Relaxed structures: Ga5Al2PAs6

In Ga5Al2PAs6, one Al atom in 6 (site 2 of 2) was replaced by Si, Zn or Sn. All runs used one cell of 42 atoms, in which the atoms and the lattice relaxed.

Ga5Al2PAs6 (Cm), relaxed in PBE:
{"group": "Cm", "cell": {"a": 6.988, "b": 4.035, "c": 23.177, "beta": 95.77}, "sites": [["Al", "2a", 0.0722, 0.5, 0.7164], ["Al", "2a", 0.4282, 0, 0.2844], ["As", "2a", 0.0347, 0, 0.1043], ["As", "2a", 0.108, 0.5, 0.8239], ["As", "2a", 0.1787, 0, 0.5363], ["As", "2a", 0.2496, 0.5, 0.2486], ["As", "2a", 0.3936, 0.5, 0.6807], ["As", "2a", 0.464, 0, 0.392], ["Ga", "2a", 0.1429, 0, 0.4287], ["Ga", "2a", 0.2135, 0.5, 0.1407], ["Ga", "2a", 0.287, 0, 0.8607], ["Ga", "2a", 0.3575, 0.5, 0.5727], ["Ga", "2a", 0.4988, 0.5, 0.9964], ["P", "2a", 0.3214, 0, 0.9642]]}

Si substituting for Al (site 2 of 2) in Ga5Al2PAs6 (Cm), 1 in 6, relaxed in PBE:
42
Lattice="0 -7.0107 0.0054 -6.072 -3.5054 0.0027 0 2.3548 -23.0031" pbc="T T T"
Ga -4.044 -4.653 -22.901
Ga 0 -4.659 -22.901
Ga -2.028 -1.148 -22.903
P -4.057 -6.986 -22.171
P -2.015 -3.481 -22.174
P 0 0.009 -22.18
Ga -4.038 -7.004 -19.793
Ga -2.034 -3.499 -19.795
Ga 0 0.025 -19.801
As -2.024 -5.829 -18.964
As -4.048 -2.324 -18.967
As 0 -2.322 -18.911
Al -2.024 -5.829 -16.513
Al -4.048 -2.323 -16.516
Si 0 -2.32 -16.492
As -4.083 -4.685 -15.673
As 0 -4.615 -15.676
As -1.989 -1.18 -15.676
Ga -2.005 -1.171 -13.15
Ga -4.067 -4.676 -13.147
Ga 0 -4.641 -13.149
As 0 0.025 -12.351
As -4.036 -7.007 -12.343
As -2.036 -3.501 -12.346
Ga 0 0.01 -9.85
Ga -4.044 -7.007 -9.843
Ga -2.028 -3.502 -9.846
As -2.023 -5.836 -9.014
As -4.048 -2.331 -9.017
As 0 -2.331 -9.028
Al -2.023 -5.837 -6.53
Al -4.049 -2.332 -6.532
Al 0 -2.333 -6.539
As -4.049 -4.669 -5.716
As 0 -4.667 -5.712
As -2.023 -1.164 -5.719
Ga -4.049 -4.672 -3.222
Ga 0 -4.671 -3.215
Ga -2.023 -1.167 -3.224
As -4.045 -7.007 -2.385
As -2.027 -3.501 -2.388
As 0 0.001 -2.39

Zn substituting for Al (site 2 of 2) in Ga5Al2PAs6 (Cm), 1 in 6, relaxed in PBE:
42
Lattice="0 -6.9882 -0.0029 -6.051 -3.4941 -0.0015 0 2.3197 -23.0276" pbc="T T T"
Ga -4.036 -4.67 -22.937
Ga 0 -4.667 -22.937
Ga -2.015 -1.176 -22.936
P -4.031 -7 -22.209
P -2.02 -3.506 -22.208
P 0 -0.007 -22.206
Ga -4.05 -6.989 -19.808
Ga -2.001 -3.495 -19.807
Ga 0 -0.027 -19.804
As -2.017 -5.834 -18.966
As -4.034 -2.339 -18.965
As 0 -2.34 -18.955
Al -2.017 -5.831 -16.466
Al -4.034 -2.337 -16.464
Zn 0 -2.336 -16.485
As -4.041 -4.67 -15.683
As 0 -4.66 -15.684
As -2.01 -1.176 -15.681
Ga -4.024 -4.657 -13.224
Ga 0 -4.674 -13.224
Ga -2.027 -1.163 -13.222
As -4.041 -6.988 -12.359
As -2.009 -3.494 -12.357
As 0 -0.013 -12.356
Ga -4.036 -6.99 -9.885
Ga -2.015 -3.496 -9.884
Ga 0 -0.005 -9.883
As -2.017 -5.827 -9.036
As -4.034 -2.333 -9.035
As 0 -2.333 -9.029
Al -2.017 -5.826 -6.556
Al -4.034 -2.331 -6.554
Al 0 -2.331 -6.55
As -4.033 -4.661 -5.731
As 0 -4.662 -5.733
As -2.018 -1.166 -5.729
Ga -4.034 -4.659 -3.238
Ga 0 -4.66 -3.241
Ga -2.017 -1.165 -3.237
As -4.035 -6.989 -2.406
As -2.016 -3.495 -2.405
As 0 -0.001 -2.403

Sn substituting for Al (site 2 of 2) in Ga5Al2PAs6 (Cm), 1 in 6, spin-polarized, relaxed in PBE:
42
Lattice="0 -7.0397 0.0018 -6.0973 -3.5199 0.0009 0 2.3524 -23.1793" pbc="T T T"
Ga -4.068 -4.692 -23.128
Ga 0 -4.687 -23.128
Ga -2.029 -1.172 -23.129
P -4.058 -7.041 -22.404
P -2.04 -3.521 -22.405
P 0 0.011 -22.406
Ga -4.035 -7.057 -20.024
Ga -2.063 -3.537 -20.025
Ga 0 0.035 -20.025
As 0 -2.346 -19.287
As -2.033 -5.865 -19.13
As -4.065 -2.345 -19.131
Al -2.031 -5.86 -16.647
Al -4.066 -2.341 -16.648
Sn 0 -2.333 -16.617
As 0 -4.844 -15.699
As -3.919 -4.607 -15.694
As -2.179 -1.087 -15.695
Ga -4.049 -4.68 -13.185
Ga 0 -4.704 -13.188
Ga -2.048 -1.16 -13.186
As -4.075 -7.028 -12.382
As -2.022 -3.509 -12.383
As 0 -0.005 -12.387
Ga -4.071 -7.033 -9.882
Ga -2.026 -3.513 -9.883
Ga 0 -0.002 -9.886
As -2.033 -5.863 -9.063
As -4.065 -2.343 -9.064
As 0 -2.341 -9.048
Al -2.033 -5.866 -6.575
Al -4.064 -2.346 -6.576
Al 0 -2.344 -6.564
As -4.063 -4.691 -5.759
As 0 -4.694 -5.766
As -2.034 -1.171 -5.76
Ga -4.064 -4.692 -3.261
Ga 0 -4.694 -3.271
Ga -2.034 -1.172 -3.262
As -4.068 -7.04 -2.438
As -2.029 -3.52 -2.439
As 0 0.004 -2.44
